Crystal record: GeCO4 (F-43m)

This crystal was built from SiO2 (Fd-3m) by replacing 50% of the Si by Ge in an ordered pattern, then replacing Si by C.

GPAW relaxed the cell in PBE, with GPAW's PBE PAW data sets, plane waves to 800 eV, Gaussian smearing of 0.02 eV. That geometry also served for G0W0@PBE (VASP). A copy was also relaxed with the machine-learned potential SevenNet-l3i5+D3(BJ).

Computing times, on virtual CPUs of a shared server
Method | k-points | One run
PBE (GPAW) | 6×6×6 | 67 s on 2 CPUs
MS2 (VASP) | 6×6×6 | not given
HSE06 (VASP) | 3×3×3 | not given
G0W0@PBE (VASP) | 3×3×3 | not given
SevenNet-l3i5+D3(BJ) | n/a | under 1 s on 1 CPU
One run is the wall time to compute the 6-atom cell from scratch, at fixed geometry with those k-points, plus any analysis of its bands, orbitals and charges, which differs between methods.

A machine-learned potential finds that this structure, once disturbed, distorts and gains at least 281 meV per atom. The G0W0@PBE gap is rough, as its k-mesh is coarse. The formation energy's elemental references include diamond-cubic C.

The crystal is cubic (F-43m). Its primitive cell in extended XYZ format, in Å:
6
Lattice="0 3.5939 3.5936 -3.5936 3.5939 0 -3.5936 0 3.5936" pbc="T T T"
O -4.389 2.799 4.389
O -4.389 4.389 2.798
O -2.798 4.389 4.389
O -2.798 2.799 2.798
Ge -1.797 1.797 1.797
C -3.594 3.594 3.594

Property | PBE | G0W0@PBE | SevenNet-l3i5+D3(BJ)
Band gap (eV) | 2.82 | 5.94 | n/a
Formation energy (eV/atom) | −0.922 | n/a | −0.991
Volume per atom (Å³) | 15.47 | n/a | 15.16
Bulk modulus (GPa) | 152 | n/a | 162
Harmonic-mean electron mass (m_e) | 0.531 | n/a | n/a

In PBE the gap is nearly direct; the valence edge is mainly O p; the conduction edge is mainly Ge s and O s. In VASP, PBE gives a band gap of 3.15 eV.

At 0 K, PBE finds it unstable, with imaginary vibration at the zone centre (down to 266i cm⁻¹).